Crystal record: Ta2ZrWC3 (R3m)

This crystal was built from Ta2NbWC3 (R3m; itself made from Ta4C3 by substitution) by replacing Nb by Zr.

Structure relaxed by r2SCAN in our DFT code. Also run on that structure: the hybrid HSE06 (our DFT code) and the hybrid HISS+SOC (our DFT code). Relaxed separately: PBEsol (our DFT code).

Computing times, on virtual CPUs of a shared AMD EPYC server
Method | k-points | One run
r2SCAN (our DFT code) | 13×13×13 | 2.6 min on 1 CPU
PBEsol (our DFT code) | 13×13×13 | 80 s on 1 CPU
OFR2 (VASP) | 13×13×13 | not given
SCAN (VASP) | 13×13×13 | not given
HSE06 (our DFT code) | 11×11×11 | 60 s on 12 CPUs
HISS+SOC (our DFT code) | 11×11×11 | 5.1 min on 16 CPUs
One run is the wall time to compute the 7-atom cell from scratch, at fixed geometry with those k-points, plus any analysis of its bands, orbitals and charges, which differs between methods.

A machine-learned potential finds that this structure, once disturbed, distorts and gains at least 19 meV per atom. The formation energy's elemental references include diamond-cubic C. HSE06 tends to make a metal's bands too wide and its moments too large, so a GGA is often nearer to measurement. HISS+SOC tends to make a metal's bands too wide and its moments too large, so a GGA is often nearer to measurement. HISS is a doubly range-separated hybrid on PBE, with exact exchange only at middle range. The density of states is a broadened average over interpolated bands, and can be 20% or more from the value at the Fermi level itself.

Formation energy (eV/atom): r2SCAN gives −0.591, PBEsol gives −0.547
Volume per atom (Å³): r2SCAN gives 12.52, PBEsol gives 12.31
Bulk modulus (GPa): PBEsol gives 285
Density of states at E_F (states/eV per atom): r2SCAN gives 0.37, HSE06 gives 0.27, PBEsol gives 0.43, HISS+SOC gives 0.24
Shear modulus (GPa): PBEsol gives 125
Debye temperature from elasticity (K): PBEsol gives 448
Highest phonon at Γ (cm⁻¹): PBEsol gives 680

It has no band gap in r2SCAN, and the states at the Fermi level are mainly Ta d and W d. It has none in HSE06 or HISS+SOC either.

At 0 K, PBEsol finds no imaginary vibration at the zone centre, though the machine-learned potential PET-OMat-S finds almost no stiffness against one strain.

Trigonal, R3m (No. 160, hexagonal axes), with a = 3.157 Å, c = 30.473 Å
C 3a (0, 0, 0.4924), 3a (0, 0, 0.0075), 3a (0, 0, 0.9194)
Zr 3a (0, 0, 0.2064)
Ta 3a (0, 0, 0.6280), 3a (0, 0, 0.7867)
W 3a (0, 0, 0.3746)